Relaxed structures: CoNiAl2

Films of CoNiAl2 with (001) faces were cut to different thicknesses. Each has the bulk's composition, and bare surfaces. Indices refer to the conventional cell of the ordered crystal (Cmcm). On the cubic axes of the simpler crystal in which Co and Ni aren't told apart, (001) is of the type {110}. The in-plane lattice was held at the bulk's, and all atoms relaxed.

The (001) surface of CoNiAl2 (Cmcm), 4.1 Å film, spin-polarized, relaxed in PBE (VASP):
8
Lattice="4.982 0.0059 0 -1.7358 4.6698 0 0 0 15.0443" pbc="T T F"
Al 1.644 0.587 6.413
Al 3.271 2.931 6.413
Ni 4.137 0.592 6.579
Co 0.779 2.924 6.626
Co 2.467 1.752 8.419
Ni -0.891 4.083 8.465
Al -0.025 1.745 8.632
Al 1.603 4.089 8.632

The (001) surface of CoNiAl2 (Cmcm), 6.1 Å film, spin-polarized, relaxed in PBE (VASP):
12
Lattice="4.982 0.0059 0 -1.7358 4.6698 0 0 0 17.0885" pbc="T T F"
Al 1.649 0.593 6.403
Al 3.267 2.923 6.403
Ni 4.137 0.592 6.602
Co 0.78 2.923 6.594
Co 2.472 1.748 8.544
Al -0.014 1.77 8.544
Ni -0.9 4.09 8.544
Al 1.583 4.071 8.544
Ni 4.137 0.592 10.487
Co 0.78 2.923 10.494
Al 1.649 0.593 10.686
Al 3.267 2.923 10.686

The (001) surface of CoNiAl2 (Cmcm), 8.2 Å film, spin-polarized, relaxed in PBE (VASP):
16
Lattice="4.982 0.0059 0 -1.7358 4.6698 0 0 0 19.1328" pbc="T T F"
Al 1.643 0.591 6.405
Al 3.267 2.93 6.405
Ni 4.13 0.598 6.597
Co 0.781 2.923 6.593
Al -0.015 1.771 8.535
Al 1.582 4.071 8.535
Co 2.468 1.751 8.563
Ni -0.897 4.087 8.586
Ni 4.143 0.588 10.547
Al 1.664 0.605 10.598
Co 0.779 2.924 10.57
Al 3.261 2.905 10.598
Co 2.465 1.753 12.54
Ni -0.884 4.078 12.535
Al -0.021 1.746 12.728
Al 1.603 4.085 12.728
